TiPdS2 (R-3m)

TiPdS2 was built from VPdS2 (R-3m) by replacing V by Ti.

We optimised the atoms and lattice with plane-wave PBEsol in our DFT code, keeping the symmetry. For comparison we relaxed it with the hybrid HSE06 (our DFT code).

Computing times, on virtual CPUs of a shared AMD EPYC server
Method | k-points | One run
PBEsol (our DFT code) | 13×13×13 | 39 s on 1 CPU
r2SCAN (our DFT code) | 13×13×13 | 75 s on 1 CPU
HSE06 (our DFT code) | 11×11×11 | 40 s on 8 CPUs
One run is the wall time to compute the 4-atom cell from scratch, at fixed geometry with those k-points, plus any analysis of its bands, orbitals and charges, which differs between methods.

The formation energy's elemental references include the S8 molecule. The plasma energy is the unscreened one, from the bands' slopes on the Fermi surface, which was sampled on a fine grid of its own, and not on the k-mesh. It is not the plasmon's energy, which is shifted by transitions between bands. Among metals that have been measured, Drude fits to optical data mostly come within 10% of such values for simple and noble metals. They are up to about 40% lower for transition metals and their compounds, and lower still for strongly correlated ones. The mean over directions is a root mean square. The product ρλ of resistivity and mean free path follows from the Fermi surface alone, which was sampled on a fine grid of its own, and not on the k-mesh. It assumes one mean free path λ for all electrons, and gives neither ρ nor λ by itself. The smaller it is, the less resistivity a thin film's or wire's surfaces add. As a guide to real films it is rough: among metals that have been measured, fits to resistivity against thickness match it for some, and are larger for most, at times tenfold. The mean over directions is a harmonic one. HSE06 tends to make a metal's bands too wide and its moments too large, so a GGA is often nearer to measurement.

Trigonal, R-3m (No. 166, hexagonal axes), with a = 3.266 Å, c = 22.367 Å
S 6c (0, 0, 0.1010)
Ti 3b (0, 0, 1/2)
Pd 3a (0, 0, 0)

Property | Method and value
Formation energy (eV/atom) | PBEsol gives −0.970, HSE06 gives −1.080
Volume per atom (Å³) | PBEsol gives 17.21, HSE06 gives 18.22
Drude plasma energy (mean over directions), in eV | PBEsol gives 3.78
Resistivity times mean free path, ρλ (mean over directions), in 10⁻¹⁶ Ω m² | PBEsol gives 14.1

It has no band gap in PBEsol, and the states at the Fermi level are mainly Ti d and Pd d. It has none in HSE06 either. r2SCAN in our DFT code disagrees on the resistivity times mean free path, ρλ (mean over directions), giving 27.6 × 10⁻¹⁶ Ω m².

At 0 K, PBEsol finds an imaginary vibration in a supercell of 500 atoms, which may only come from too few k-points, though PBEsol in the program VASP finds no imaginary vibration at the zone centre.